Relaxed structures from a DFT study of Ge on P's site in AlP (F-43m)

They can include metastable forms and reference structures, such as a clean host or a free molecule. Learned potentials proposed many of the starting structures, and made any amorphous part.

A periodic cell (Al27GeP26, charge -1), relaxed in r2SCAN:
54
Lattice="-8.2175 0 8.2175 0 8.2175 8.2175 -8.2175 8.2175 0" pbc="T T T"
Al -5.474 2.743 2.742
Al -8.218 5.488 2.743
Al -10.946 8.214 2.741
Al -5.474 8.213 2.739
Al -0.011 2.747 2.753
P -4.104 4.119 4.109
P -6.839 6.843 4.117
P -9.602 9.595 4.125
Al -8.214 2.736 5.494
Al -5.486 5.483 5.476
Al -13.691 8.214 5.487
Al -8.217 8.213 5.469
Al -10.955 10.954 5.478
P -6.835 4.123 6.836
P -4.102 6.852 6.842
P -12.307 9.594 6.83
P -6.848 9.59 6.844
P -9.587 12.337 6.843
P -9.581 6.845 6.85
Al -10.938 2.737 8.218
Al -5.46 2.747 8.203
Al -13.689 5.489 8.213
Al -8.213 5.462 8.219
Al -10.963 8.213 8.214
Al -5.473 8.216 8.214
Al -8.218 10.963 8.213
Al -10.954 13.7 8.226
Al -8.217 16.428 8.215
P -9.596 4.124 9.598
P -12.313 6.841 9.593
P -6.845 6.848 9.587
Ge -15.064 9.605 9.584
P -9.587 9.59 9.583
P -4.104 9.59 9.588
P -12.31 12.341 9.577
P -6.845 12.334 9.585
P -9.596 15.058 9.58
Al -10.955 5.484 10.946
Al -8.218 8.215 10.958
Al -10.967 10.955 10.957
Al -13.694 13.68 10.956
P -9.589 6.852 12.329
P -12.318 9.58 12.331
P -6.845 9.589 12.328
P -15.072 12.341 12.338
P -9.582 12.321 12.326
P -12.326 15.064 12.324
Al -10.954 8.235 13.694
Al -13.692 10.955 13.681
Al -16.422 13.701 13.695
Al -10.954 13.69 13.696
P -9.591 9.578 15.058
P -12.325 12.321 15.067
P -15.069 15.058 15.053

A periodic cell (Al27GeP26, charge +1), relaxed in r2SCAN:
54
Lattice="-8.2175 0 8.2175 0 8.2175 8.2175 -8.2175 8.2175 0" pbc="T T T"
Al -2.736 5.467 2.749
Al -5.399 8.141 2.829
P -9.52 9.587 4.046
P -4.108 4.083 4.104
P -6.849 6.804 4.133
Al -2.739 2.748 5.478
Al -10.953 5.492 5.479
Al -5.464 5.467 5.479
Al -0.009 5.464 5.472
Al -8.183 8.225 5.475
Al -2.736 8.199 5.475
P -6.9 4.151 6.823
P -4.106 6.832 6.847
P -9.607 6.902 6.829
P -6.833 9.592 6.849
P -9.582 12.298 6.848
P -12.389 9.59 6.912
Al -0.077 8.14 8.127
Al -5.501 2.931 8.228
Al -8.232 5.548 8.2
Al -2.74 5.463 8.203
Al -5.466 8.216 8.212
Al -8.209 10.941 8.225
Al -5.478 13.68 8.221
Al -10.964 8.228 8.25
P -9.599 4.143 9.535
P -12.304 6.809 9.586
P -6.843 6.868 9.588
Ge -15.056 9.407 9.578
P -9.586 9.591 9.597
P -4.104 9.593 9.576
P -6.845 12.316 9.585
P -12.309 12.36 9.639
P -9.608 15.021 9.584
Al -2.726 8.226 10.923
Al -5.483 10.942 10.949
Al -8.202 2.928 10.952
Al -5.452 5.55 10.976
Al -8.223 8.216 10.961
Al -10.947 10.944 10.975
Al -8.212 13.679 10.953
P -9.583 6.831 12.323
P -6.858 9.591 12.324
P -9.593 12.335 12.332
P -15.004 12.361 12.344
P -12.3 15.123 12.349
P -12.297 9.578 12.352
Al -5.508 8.229 13.703
Al -13.669 10.943 13.707
Al -8.235 10.945 13.685
P -9.61 9.576 15.034
P -15.06 15.018 15.037
P -12.314 12.335 15.061
Al -10.958 10.943 16.414

A periodic cell (Al27GeP26, charge +1, atomic moments summing to 1 μB), relaxed in r2SCAN:
54
Lattice="-8.2175 0 8.2175 0 8.2175 8.2175 -8.2175 8.2175 0" pbc="T T T"
Al -5.482 5.489 0.014
Al -8.199 5.489 2.733
Al -2.736 5.473 2.748
Al -0.095 2.826 2.816
Al -5.37 8.187 2.852
P -4.107 4.101 4.107
P -6.839 6.841 4.127
P -9.596 9.549 4.121
Al -2.735 2.753 5.478
Al -10.955 5.483 5.478
Al -5.467 5.473 5.479
Al -0.006 5.474 5.479
Al -8.195 8.208 5.501
Al -2.735 8.197 5.479
Al -5.467 10.95 5.504
P -6.872 4.12 6.827
P -9.587 6.85 6.847
P -12.311 9.55 6.834
P -4.109 6.843 6.853
P -6.842 9.589 6.857
P -9.579 12.319 6.852
Al -5.405 2.826 8.114
Al -8.214 5.493 8.218
Al -2.734 5.474 8.207
Al -10.934 8.21 8.237
Al -5.476 8.215 8.22
Al -8.206 10.954 8.226
Al -2.767 10.96 8.209
P -9.601 4.117 9.561
P -12.308 6.843 9.593
P -6.846 6.851 9.585
Ge -15.04 9.508 9.608
P -9.576 9.59 9.589
P -4.114 9.592 9.583
P -12.316 12.323 9.607
P -6.844 12.333 9.588
P -9.588 15.07 9.587
Al -2.76 8.213 10.941
Al -5.481 5.488 10.951
Al -8.213 8.216 10.954
Al -10.929 10.95 10.964
Al -5.48 10.956 10.951
P -9.578 6.843 12.322
P -6.849 9.591 12.316
P -15.041 12.324 12.335
P -9.583 12.353 12.314
P -12.326 15.062 12.322
P -12.277 9.612 12.373
Al -5.491 8.212 13.669
Al -8.223 10.961 13.662
P -9.632 9.625 15.015
P -12.334 12.352 15.068
P -15.062 15.067 15.057
Al -8.323 8.211 16.318

A periodic cell (Al27GeP26, charge +3), relaxed in r2SCAN:
54
Lattice="-8.2175 0 8.2175 0 8.2175 8.2175 -8.2175 8.2175 0" pbc="T T T"
Al -5.488 5.473 0.025
Al -8.185 5.471 2.73
Al -2.744 5.476 2.764
Al -0.208 2.945 2.902
Al -5.281 8.156 2.946
P -4.111 4.092 4.105
P -6.85 6.84 4.126
P -9.587 9.519 4.109
Al -2.737 2.768 5.479
Al -10.961 5.491 5.472
Al -5.455 5.474 5.475
Al -0.023 5.467 5.484
Al -8.181 8.213 5.524
Al -2.726 8.18 5.489
Al -5.464 10.942 5.537
P -6.911 4.127 6.814
P -9.597 6.857 6.836
P -12.325 9.518 6.844
P -4.109 6.836 6.862
P -6.837 9.584 6.869
P -9.569 12.301 6.861
Al -5.318 2.944 8.002
Al -0.179 8.187 8.02
Al -8.218 5.527 8.216
Al -2.723 5.472 8.188
Al -10.911 8.215 8.249
Al -5.478 8.209 8.224
Al -8.194 10.942 8.239
Al -2.804 10.956 8.203
P -9.618 4.126 9.522
P -12.313 6.846 9.58
P -6.85 6.853 9.582
Ge -15.009 9.366 9.626
P -9.566 9.586 9.594
P -4.127 9.592 9.578
P -12.315 12.309 9.637
P -6.842 12.325 9.589
P -9.573 15.073 9.606
Al -5.489 5.511 10.942
Al -2.787 8.217 10.923
Al -5.487 10.949 10.946
Al -8.209 8.211 10.951
Al -10.896 10.942 10.97
P -9.57 6.837 12.322
P -6.854 9.59 12.306
P -15.012 12.311 12.333
P -9.586 12.369 12.313
P -12.328 15.063 12.317
P -12.245 9.637 12.405
Al -5.505 8.213 13.639
Al -8.23 10.956 13.629
P -9.65 9.655 14.999
P -12.337 12.368 15.065
P -15.046 15.068 15.066

A periodic cell (Al27GeP26, charge +2, atomic moments summing to 0.5 μB), relaxed in r2SCAN:
54
Lattice="-8.2175 0 8.2175 0 8.2175 8.2175 -8.2175 8.2175 0" pbc="T T T"
Al -5.486 5.477 0.017
Al -8.196 5.477 2.73
Al -0.106 2.915 2.831
Al -2.74 5.47 2.755
Al -5.344 8.163 2.883
P -4.11 4.087 4.105
P -6.846 6.827 4.131
P -9.563 9.54 4.09
Al -2.737 2.76 5.478
Al -10.956 5.491 5.475
Al -5.46 5.47 5.478
Al -0.015 5.469 5.481
Al -8.182 8.215 5.507
Al -2.733 8.188 5.48
Al -5.456 10.945 5.516
P -6.9 4.128 6.822
P -9.597 6.868 6.838
P -4.108 6.832 6.853
P -12.344 9.542 6.866
P -6.834 9.588 6.859
P -9.576 12.299 6.854
Al -5.394 2.914 8.107
Al -0.129 8.184 8.075
Al -8.219 5.528 8.212
Al -2.729 5.47 8.197
Al -5.472 8.213 8.216
Al -8.2 10.944 8.232
Al -2.777 10.953 8.198
Al -10.93 8.218 8.251
P -9.606 4.124 9.532
P -12.307 6.831 9.586
P -6.846 6.86 9.585
Ge -15.04 9.42 9.6
P -9.573 9.59 9.597
P -4.117 9.592 9.576
P -12.308 12.33 9.633
P -6.844 12.324 9.588
P -9.592 15.054 9.593
Al -2.765 8.22 10.926
Al -5.485 10.947 10.946
Al -5.475 5.521 10.955
Al -8.216 8.214 10.957
Al -10.918 10.945 10.975
P -9.579 6.832 12.321
P -6.857 9.593 12.313
P -15.013 12.331 12.342
P -9.585 12.358 12.318
P -12.319 15.082 12.329
P -12.271 9.609 12.379
Al -5.506 8.219 13.664
Al -8.233 10.955 13.653
P -9.637 9.621 15.011
P -12.329 12.359 15.065
P -15.056 15.05 15.052

A periodic cell (Al64GeP63, charge -1), relaxed in r2SCAN:
128
Lattice="-10.9567 0 10.9567 0 10.9567 10.9567 -10.9567 10.9567 0" pbc="T T T"
Al -5.474 2.736 2.737
Al -8.22 5.483 2.737
Al -10.958 8.232 2.741
Al -8.209 10.946 2.747
Al -13.682 10.956 2.742
Al -0.014 2.749 2.753
P -4.112 4.112 4.11
P -6.848 6.849 4.109
P -9.579 9.568 4.13
P -12.35 12.336 4.133
Al -8.219 2.736 5.483
Al -2.747 2.737 5.486
Al -10.96 5.48 5.482
Al -5.48 5.48 5.476
Al -8.223 8.213 5.484
Al -16.433 10.953 5.481
Al -10.958 10.955 5.465
P -6.847 4.112 6.844
P -9.587 6.849 6.848
P -4.11 6.852 6.847
P -12.327 9.587 6.848
P -6.848 9.59 6.849
P -15.066 12.326 6.848
P -9.588 12.326 6.841
P -12.328 15.069 6.852
Al -10.955 2.739 8.234
Al -5.471 2.738 8.21
Al -13.694 5.475 8.219
Al -8.221 5.485 8.212
Al -2.738 5.481 8.218
Al -16.435 8.215 8.218
Al -10.96 8.214 8.216
Al -5.48 8.222 8.219
Al -19.172 10.956 8.231
Al -13.698 10.953 8.215
Al -8.221 10.959 8.214
Al -10.955 13.693 8.213
P -9.576 4.131 9.567
P -12.325 6.846 9.588
P -6.847 6.853 9.586
P -15.065 9.587 9.586
P -9.588 9.586 9.586
P -4.11 9.589 9.587
P -17.78 12.336 9.563
P -12.327 12.326 9.586
P -6.847 12.327 9.587
P -15.062 15.069 9.586
P -9.588 15.068 9.586
P -12.327 17.804 9.587
Al -8.203 2.749 10.943
Al -0.009 10.944 10.948
Al -13.68 2.739 10.959
Al -16.432 5.48 10.954
Al -10.956 5.463 10.957
Al -19.173 8.232 10.956
Al -13.697 8.214 10.954
Al -8.22 8.214 10.96
Al -16.447 10.955 10.955
Al -10.957 10.956 10.956
Al -5.475 10.959 10.96
Al -13.7 13.693 10.959
Al -8.216 13.698 10.956
Al -16.429 16.442 10.96
Al -10.954 16.44 10.96
Al -13.702 19.169 10.962
P -12.347 4.131 12.337
P -15.066 6.849 12.326
P -9.587 6.842 12.326
P -17.783 9.568 12.334
P -12.327 9.586 12.325
P -6.847 9.586 12.328
Ge -20.545 12.332 12.325
P -15.072 12.326 12.325
P -9.587 12.328 12.327
P -4.102 12.326 12.327
P -17.784 15.088 12.316
P -12.328 15.068 12.326
P -6.847 15.068 12.327
P -15.066 17.806 12.326
P -9.587 17.813 12.327
P -12.348 20.524 12.318
Al -13.702 5.486 13.693
Al -16.429 8.213 13.691
Al -10.954 8.214 13.694
Al -13.699 10.959 13.693
Al -8.216 10.955 13.697
Al -16.45 13.695 13.695
Al -10.958 13.698 13.697
Al -19.174 16.42 13.696
Al -13.699 16.436 13.699
Al -16.433 19.17 13.7
P -12.327 6.853 15.067
P -15.064 9.59 15.065
P -9.586 9.586 15.067
P -17.787 12.318 15.083
P -12.326 12.327 15.066
P -6.847 12.327 15.067
P -20.554 15.087 15.086
P -15.066 15.064 15.064
P -9.587 15.068 15.067
P -17.805 17.802 15.065
P -12.326 17.805 15.065
P -15.065 20.544 15.066
Al -13.695 8.222 16.434
Al -16.43 10.964 16.44
Al -10.954 10.959 16.439
Al -19.175 13.695 16.42
Al -13.698 13.698 16.438
Al -21.91 16.442 16.441
Al -16.435 16.431 16.435
Al -19.171 19.17 16.437
Al -13.696 19.172 16.435
P -12.326 9.589 17.803
P -15.065 12.327 17.805
P -9.586 12.326 17.811
P -17.806 15.064 17.804
P -12.324 15.064 17.807
P -20.544 17.806 17.805
P -15.065 17.802 17.805
P -17.804 20.544 17.805
Al -13.701 10.963 19.17
Al -16.433 13.698 19.172
Al -19.171 16.436 19.171
Al -21.909 19.169 19.169
P -12.345 12.318 20.526
P -15.064 15.064 20.546
P -17.805 17.805 20.544
P -20.552 20.525 20.523

A periodic cell (Al64GeP63, charge +1, atomic moments summing to 1 μB), relaxed in r2SCAN:
128
Lattice="-10.9567 0 10.9567 0 10.9567 10.9567 -10.9567 10.9567 0" pbc="T T T"
Al -8.222 8.223 0.014
Al -8.216 5.479 2.741
Al -2.754 5.486 2.745
Al -10.942 8.223 2.736
Al -0.106 2.832 2.824
Al -5.462 8.203 2.754
Al -8.104 10.92 2.861
P -4.109 4.102 4.107
P -6.844 6.843 4.114
P -9.578 9.571 4.136
P -12.337 12.294 4.119
Al -2.749 2.748 5.489
Al -5.476 5.473 5.48
Al -0.007 5.481 5.489
Al -13.695 8.222 5.477
Al -8.203 8.201 5.498
Al -2.736 8.205 5.479
Al -10.939 10.948 5.501
Al -5.446 10.944 5.511
Al -8.204 13.689 5.508
P -6.849 4.103 6.847
P -9.591 6.846 6.849
P -15.065 12.312 6.848
P -4.106 6.838 6.85
P -12.327 9.587 6.852
P -6.84 9.581 6.857
P -9.582 12.326 6.861
P -12.323 15.058 6.851
Al -5.469 2.748 8.207
Al -8.213 5.486 8.201
Al -16.437 8.223 8.218
Al -10.954 8.219 8.219
Al -5.477 8.205 8.221
Al -0.012 8.209 8.207
Al -2.767 10.948 8.188
Al -13.688 10.954 8.227
Al -8.21 10.951 8.225
Al -10.952 13.694 8.229
Al -5.483 13.697 8.218
Al -13.694 16.43 8.22
Al -8.218 16.441 8.228
P -9.615 4.122 9.562
P -6.851 6.837 9.59
P -12.332 6.855 9.582
P -15.064 9.587 9.588
P -9.587 9.586 9.588
P -4.112 9.585 9.584
P -17.796 12.294 9.575
P -12.323 12.327 9.591
P -6.849 12.329 9.588
P -15.064 15.057 9.59
P -9.585 15.069 9.591
P -12.325 17.802 9.588
Al -8.14 2.832 10.845
Al -0.113 10.945 10.837
Al -5.469 5.48 10.949
Al -2.747 8.21 10.944
Al -2.776 13.697 10.943
Al -10.96 5.503 10.953
Al -13.695 8.219 10.96
Al -8.216 8.22 10.953
Al -16.416 10.949 10.975
Al -10.954 10.956 10.96
Al -5.487 10.952 10.951
Al -13.686 13.694 10.962
Al -8.218 13.696 10.959
Al -10.954 16.434 10.959
Al -5.489 16.443 10.957
P -12.346 4.119 12.299
P -15.065 6.846 12.323
P -9.589 6.855 12.324
P -17.782 9.575 12.337
P -12.326 9.587 12.326
P -6.851 9.586 12.325
Ge -20.519 12.235 12.349
P -15.055 12.326 12.331
P -9.588 12.328 12.326
P -4.123 12.328 12.32
P -17.801 15.061 12.347
P -12.323 15.069 12.328
P -6.85 15.07 12.325
P -15.066 17.803 12.329
P -9.586 17.807 12.327
P -12.332 20.548 12.326
Al -8.221 5.498 13.692
Al -10.961 8.22 13.697
Al -5.484 8.218 13.691
Al -13.689 10.951 13.703
Al -8.221 10.957 13.692
Al -2.765 10.953 13.681
Al -16.408 13.688 13.709
Al -10.955 13.696 13.695
Al -5.488 13.697 13.693
Al -13.686 16.44 13.696
P -12.323 6.837 15.062
P -15.058 9.581 15.073
P -9.589 9.586 15.062
P -17.743 12.342 15.129
P -12.326 12.33 15.064
P -6.851 12.327 15.061
P -20.522 15.063 15.073
P -15.059 15.08 15.066
P -9.589 15.07 15.062
P -17.805 17.807 15.065
P -12.323 17.82 15.06
P -15.071 20.542 15.062
Al -8.222 8.217 16.429
Al -10.963 10.952 16.425
Al -5.487 10.955 16.426
Al -13.696 13.697 16.43
Al -8.22 13.697 16.424
Al -16.434 16.44 16.436
Al -10.956 16.443 16.425
P -12.33 9.584 17.8
P -15.064 12.338 17.806
P -9.593 12.328 17.79
P -17.803 15.08 17.813
P -12.334 15.082 17.79
P -20.541 17.803 17.804
P -15.068 17.815 17.802
P -17.807 20.541 17.797
Al -8.231 10.952 19.146
Al -10.971 13.698 19.136
Al -13.702 16.443 19.168
P -12.385 12.356 20.484
P -15.079 15.082 20.537
P -17.81 17.821 20.548
P -20.543 20.545 20.533

A periodic cell (Al64GeP63, atomic moments summing to 0.5 μB), relaxed in r2SCAN:
128
Lattice="-10.9567 0 10.9567 0 10.9567 10.9567 -10.9567 10.9567 0" pbc="T T T"
Al -8.218 8.215 0.002
Al -8.218 5.478 2.739
Al -2.751 5.491 2.74
Al -10.955 8.216 2.738
Al -5.462 8.193 2.745
Al -8.164 10.898 2.801
P -4.106 4.103 4.103
P -6.842 6.837 4.115
P -9.577 9.544 4.14
P -12.295 12.332 4.08
Al -2.729 2.739 5.469
Al -5.475 5.467 5.481
Al 0 5.492 5.491
Al -13.691 8.218 5.476
Al -8.212 8.191 5.497
Al -2.739 8.21 5.478
Al -5.46 10.95 5.497
Al -10.938 10.951 5.468
P -6.853 4.103 6.849
P -4.109 6.841 6.848
P -12.327 9.599 6.84
P -6.843 9.578 6.848
P -15.066 12.321 6.848
P -9.583 12.326 6.844
P -12.32 15.059 6.846
P -9.598 6.845 6.853
Al -5.488 2.738 8.227
Al -13.697 5.483 8.216
Al -8.217 5.492 8.204
Al -16.438 8.218 8.222
Al -10.958 8.229 8.212
Al -5.479 8.209 8.218
Al -2.756 10.948 8.2
Al -13.691 10.956 8.224
Al -8.211 10.955 8.212
Al -10.948 13.693 8.22
Al -13.7 16.422 8.214
Al -8.214 16.432 8.219
Al -10.962 19.148 8.2
P -9.608 4.145 9.558
P -6.851 6.846 9.59
P -12.335 6.869 9.58
P -15.075 9.599 9.587
P -9.585 9.592 9.584
P -4.109 9.577 9.583
P -17.834 12.33 9.617
P -12.323 12.33 9.591
P -6.844 12.323 9.586
P -15.068 15.059 9.594
P -9.585 15.067 9.59
P -12.333 17.792 9.58
Al -8.22 2.856 10.95
Al -10.966 5.504 10.948
Al -0.051 10.901 10.896
Al -5.468 5.49 10.957
Al -13.703 8.229 10.956
Al -8.217 8.223 10.957
Al -16.447 10.951 10.976
Al -10.955 10.956 10.959
Al -5.471 10.954 10.952
Al -13.694 13.692 10.966
Al -8.214 13.692 10.955
Al -10.957 16.435 10.957
Al -5.477 16.432 10.954
Al -13.711 19.15 10.952
P -12.351 4.142 12.308
P -15.061 6.845 12.317
P -9.586 6.854 12.327
P -17.779 9.548 12.338
P -12.329 9.592 12.329
P -6.844 9.592 12.325
Ge -20.543 12.23 12.329
P -15.07 12.326 12.331
P -9.586 12.328 12.327
P -4.103 12.326 12.323
P -17.782 15.098 12.346
P -12.323 15.067 12.328
P -6.849 15.066 12.324
P -15.069 17.801 12.337
P -9.587 17.803 12.326
P -12.35 20.505 12.314
Al -10.954 2.857 13.702
Al -8.206 5.505 13.708
Al -10.956 8.222 13.697
Al -5.47 8.229 13.698
Al -13.702 10.954 13.702
Al -8.218 10.956 13.695
Al -2.725 10.952 13.677
Al -16.436 13.687 13.711
Al -10.959 13.692 13.699
Al -5.479 13.693 13.688
Al -13.695 16.432 13.699
P -12.324 6.846 15.063
P -15.066 9.578 15.07
P -9.588 9.591 15.069
P -17.773 12.312 15.099
P -12.328 12.323 15.069
P -6.85 12.33 15.063
P -20.522 15.102 15.095
P -15.065 15.068 15.07
P -9.589 15.067 15.063
P -17.794 17.826 15.075
P -12.325 17.803 15.065
P -15.054 20.556 15.066
Al -8.215 8.228 16.442
Al -10.961 10.953 16.441
Al -5.483 10.955 16.43
Al -19.158 13.688 16.437
Al -13.698 13.694 16.437
Al -8.225 13.693 16.434
Al -16.432 16.439 16.438
Al -10.959 16.432 16.436
P -12.33 9.576 17.804
P -15.065 12.329 17.806
P -9.59 12.326 17.808
P -17.799 15.068 17.807
P -12.331 15.068 17.804
P -20.533 17.801 17.801
P -15.065 17.813 17.805
P -17.804 20.556 17.814
Al -8.236 10.951 19.186
Al -16.431 13.694 19.174
Al -10.971 13.688 19.173
P -12.358 12.312 20.51
P -15.064 15.068 20.54
P -17.804 17.802 20.546
P -20.553 20.501 20.515
Al -13.694 13.687 21.9

A periodic cell (Al64GeP63, charge +2, atomic moments summing to 0.5 μB), relaxed in r2SCAN:
128
Lattice="-10.9567 0 10.9567 0 10.9567 10.9567 -10.9567 10.9567 0" pbc="T T T"
Al -8.223 8.215 0.014
Al -2.757 5.491 2.746
Al -10.941 8.215 2.734
Al -0.108 2.869 2.834
Al -5.461 8.197 2.76
Al -8.097 10.919 2.868
P -4.107 4.095 4.101
P -6.844 6.833 4.113
P -9.578 9.564 4.136
P -12.317 12.286 4.101
Al -2.744 2.756 5.484
Al -5.477 5.467 5.479
Al -0.007 5.488 5.495
Al -13.694 8.23 5.477
Al -8.198 8.195 5.499
Al -2.738 8.202 5.481
Al -10.929 10.949 5.505
Al -5.443 10.94 5.514
Al -8.197 13.689 5.515
P -6.855 4.096 6.848
P -9.594 6.844 6.85
P -4.106 6.824 6.85
P -15.065 12.309 6.848
P -12.317 15.051 6.848
P -12.325 9.591 6.851
P -6.838 9.574 6.856
P -9.576 12.325 6.861
Al -5.473 2.757 8.212
Al -13.701 5.492 8.212
Al -8.211 5.492 8.198
Al -16.437 8.23 8.219
Al -10.951 8.226 8.219
Al -5.474 8.202 8.218
Al -0.016 8.201 8.204
Al -2.771 10.943 8.185
Al -13.684 10.96 8.231
Al -8.204 10.95 8.226
Al -10.948 13.692 8.231
Al -5.48 13.697 8.218
Al -13.693 16.423 8.22
Al -8.216 16.439 8.23
P -9.622 4.123 9.566
P -6.851 6.833 9.591
P -12.333 6.862 9.581
P -15.065 9.591 9.588
P -9.584 9.589 9.588
P -4.111 9.577 9.583
P -17.814 12.287 9.595
P -12.321 12.327 9.593
P -6.845 12.328 9.586
P -15.065 15.05 9.596
P -9.582 15.065 9.59
P -12.326 17.791 9.586
Al -8.13 2.869 10.845
Al -0.12 10.937 10.829
Al -5.463 5.487 10.948
Al -2.748 8.202 10.939
Al -5.485 10.951 10.946
Al -2.779 13.694 10.937
Al -10.96 5.521 10.953
Al -13.695 8.227 10.962
Al -8.212 8.228 10.951
Al -16.412 10.951 10.984
Al -10.952 10.959 10.962
Al -13.683 13.692 10.966
Al -8.217 13.694 10.958
Al -10.955 16.427 10.958
Al -5.489 16.441 10.957
P -12.342 4.119 12.291
P -15.064 6.844 12.319
P -9.588 6.863 12.325
P -17.782 9.568 12.335
P -12.326 9.59 12.328
P -6.848 9.589 12.324
Ge -20.525 12.2 12.341
P -15.054 12.325 12.337
P -9.586 12.327 12.327
P -4.12 12.327 12.316
P -12.323 15.065 12.331
P -6.849 15.066 12.323
P -15.065 17.801 12.335
P -9.586 17.798 12.327
P -12.333 20.537 12.325
P -17.799 15.065 12.358
Al -8.217 5.519 13.696
Al -10.962 8.228 13.7
Al -5.48 8.227 13.691
Al -13.689 10.951 13.708
Al -8.221 10.959 13.691
Al -2.765 10.954 13.671
Al -16.401 13.689 13.716
Al -10.955 13.694 13.696
Al -5.49 13.694 13.689
Al -13.683 16.439 13.697
Al -8.216 16.428 13.697
P -12.322 6.833 15.062
P -15.058 9.574 15.074
P -9.589 9.589 15.064
P -17.74 12.341 15.131
P -12.328 12.329 15.067
P -6.853 12.327 15.059
P -20.51 15.067 15.074
P -15.058 15.082 15.071
P -9.59 15.066 15.063
P -17.801 17.817 15.069
P -12.324 17.818 15.064
P -15.067 20.548 15.063
Al -8.223 8.227 16.432
Al -10.967 10.952 16.427
Al -5.49 10.96 16.422
Al -13.696 13.698 16.432
Al -8.224 13.694 16.422
Al -16.432 16.448 16.438
Al -10.956 16.441 16.424
P -12.33 9.577 17.801
P -15.064 12.333 17.805
P -9.597 12.327 17.791
P -17.798 15.082 17.814
P -12.336 15.083 17.791
P -20.535 17.801 17.804
P -15.067 17.82 17.803
P -17.806 20.547 17.8
Al -8.241 10.953 19.146
Al -10.976 13.696 19.133
P -12.388 12.349 20.481
P -15.077 15.083 20.535
P -17.806 17.818 20.546
P -20.544 20.533 20.531

A periodic cell (Al27GeP26, charge +2, net moment 1 μB), relaxed in HSE06:
54
Lattice="-8.2175 0 8.2175 0 8.2175 8.2175 -8.2175 8.2175 0" pbc="T T T"
Al -5.489 5.469 0.021
Al -8.194 5.471 2.728
Al -2.738 5.47 2.753
Al -0.155 2.991 2.88
Al -5.314 8.12 2.913
P -4.105 4.093 4.11
P -6.848 6.824 4.135
P -9.546 9.538 4.075
Al -2.736 2.761 5.479
Al -10.955 5.487 5.475
Al -5.462 5.468 5.479
Al -0.013 5.473 5.482
Al -8.177 8.207 5.513
Al -2.733 8.195 5.481
Al -5.456 10.941 5.52
P -6.911 4.135 6.815
P -4.103 6.834 6.847
P -9.597 6.868 6.841
P -9.582 12.309 6.849
P -12.36 9.54 6.884
P -6.837 9.59 6.86
Al -0.16 8.145 8.042
Al -5.35 2.986 8.06
Al -8.214 5.533 8.215
Al -2.73 5.474 8.199
Al -5.469 8.211 8.211
Al -8.206 10.945 8.226
Al -2.783 10.948 8.197
Al -10.925 8.212 8.257
P -9.611 4.132 9.521
P -12.304 6.829 9.584
P -6.846 6.87 9.586
Ge -15.03 9.322 9.599
P -9.573 9.592 9.595
P -4.119 9.591 9.578
P -12.306 12.34 9.64
P -6.846 12.319 9.588
P -9.592 15.058 9.596
Al -2.768 8.214 10.922
Al -5.48 10.949 10.949
Al -5.479 5.527 10.952
Al -8.22 8.212 10.961
Al -10.917 10.94 10.974
P -9.585 6.834 12.327
P -6.853 9.592 12.31
P -15.005 12.341 12.347
P -9.584 12.359 12.313
P -12.32 15.083 12.328
P -12.275 9.611 12.378
Al -8.234 10.949 13.645
Al -5.509 8.214 13.66
P -9.633 9.627 15.014
P -12.333 12.361 15.067
P -15.051 15.053 15.05

A periodic cell (Al27GeP26, charge +1, net moment 2 μB), relaxed in HSE06:
54
Lattice="-8.2175 0 8.2175 0 8.2175 8.2175 -8.2175 8.2175 0" pbc="T T T"
Al -5.482 5.486 0.015
Al -8.198 5.485 2.732
Al -0.118 2.849 2.836
Al -2.736 5.474 2.751
Al -5.35 8.17 2.873
P -4.107 4.103 4.107
P -6.84 6.837 4.129
P -9.596 9.546 4.122
Al -2.736 2.756 5.479
Al -10.955 5.481 5.476
Al -5.463 5.474 5.479
Al -0.008 5.475 5.48
Al -8.193 8.205 5.502
Al -2.734 8.193 5.479
Al -5.465 10.951 5.505
P -6.876 4.125 6.822
P -9.588 6.85 6.846
P -12.312 9.547 6.834
P -4.108 6.843 6.854
P -6.841 9.591 6.856
P -9.579 12.32 6.852
Al -5.386 2.848 8.089
Al -0.123 8.197 8.082
Al -8.214 5.495 8.217
Al -2.733 5.475 8.204
Al -10.933 8.207 8.239
Al -5.476 8.213 8.218
Al -8.207 10.953 8.225
Al -2.769 10.959 8.207
P -9.605 4.122 9.557
P -12.308 6.84 9.594
P -6.847 6.852 9.585
Ge -15.033 9.486 9.614
P -9.577 9.59 9.59
P -4.115 9.592 9.582
P -12.317 12.326 9.608
P -6.844 12.332 9.587
P -9.588 15.07 9.588
Al -2.762 8.211 10.939
Al -5.481 5.491 10.951
Al -8.214 8.213 10.955
Al -10.929 10.951 10.966
Al -5.48 10.956 10.951
P -9.578 6.842 12.323
P -6.849 9.592 12.315
P -15.039 12.328 12.336
P -9.582 12.354 12.313
P -12.326 15.064 12.322
P -12.272 9.615 12.378
Al -5.492 8.21 13.667
Al -8.225 10.96 13.66
P -9.636 9.627 15.012
P -12.334 12.354 15.069
P -15.06 15.068 15.058
